Crystal record: TiW3CN3 (Pmm2)

This crystal was modelled from VW3CN3 (Pmm2; itself made from WN by substitution) by replacing V by Ti.

Method
Structure relaxed by r2SCAN in our DFT code. Relaxed separately: the hybrid HSE06 (our DFT code).

Computing times, on virtual CPUs of a shared AMD EPYC server
Method | k-points | One run
r2SCAN (our DFT code) | 13×13×4 | 80 s on 1 CPU
r2SCAN-L (VASP) | 13×13×4 | not given
r2SCAN+SOC (our DFT code) | 13×13×4 | 1.9 min on 2 CPUs
HSE06 (our DFT code) | 11×11×3 | 52 s on 4 CPUs
PBEsol+DMFT (w2dynamics) | 14×14×4 | not given
One run is the wall time to compute the 8-atom cell from scratch, at fixed geometry with those k-points, plus any analysis of its bands, orbitals and charges, which differs between methods. DMFT's k-points and times are for primitive cells, which can have fewer atoms, and one run covers its bands and all the iterations of its loop.

The formation energy's elemental references include diamond-cubic C. The resistivity is only the part that phonons cause in a perfect, ordered crystal, by the Boltzmann equation with harmonic phonons and no thermal expansion. In tests, half of 74 compounds measured 1.1 to 2 times r2SCAN's value, or 1.2 to 2.1 times PBEsol's, in part from their defects. A quarter measured more, carbides often several times as much, and a few about a third less than was computed. Spin-orbit coupling is left out, and can matter with W: in tests with Ta, W, Re, Ir and Pt, leaving it out put the resistivity 4 to 36% low. The mean over directions is the inverse of the mean conductivity, and is near a polycrystal's value. HSE06 tends to make a metal's bands too wide and its moments too large, so a GGA is often nearer to measurement.

Structure
{"space_group": "Pmm2 (No. 25)", "abc_angstrom": [2.807, 2.882, 9.956], "angles": [90, 90, 90], "sites": [["C", "1b", 0, 0.5, 0.4166], ["N", "1b", 0, 0.5, 0.9137], ["N", "1a", 0, 0, 0.6702], ["N", "1a", 0, 0, 0.1641], ["Ti", "1c", 0.5, 0, 0.9982], ["W", "1d", 0.5, 0.5, 0.7541], ["W", "1c", 0.5, 0, 0.5008], ["W", "1d", 0.5, 0.5, 0.2488]]}

Stability
At 0 K, r2SCAN finds no imaginary vibration in a supercell of 400 atoms.

Properties
Method | Formation energy (eV/atom) | Volume per atom (Å³) | Resistivity from phonons at 300 K (mean over directions), in μΩ cm
r2SCAN | −0.728 | 10.07 | 23.7
HSE06 | −0.649 | 9.92 | n/a

It has no band gap in r2SCAN, and the states at the Fermi level are mainly W d. It has none in HSE06 either. LDA in the program VASP disagrees on the formation energy, giving −0.962 eV/atom. Dynamical mean-field theory (PBEsol+DMFT in w2dynamics; U = 4.6 eV and J = 0.57 eV on Ti d; a static U of 6 eV on N p) describes the paramagnet at 600 K. Such results depend on U and J, and some true Mott insulators stay metals. The paramagnet is a Fermi liquid. It has a mass enhancement of 1.0 and no large unscreened d moment.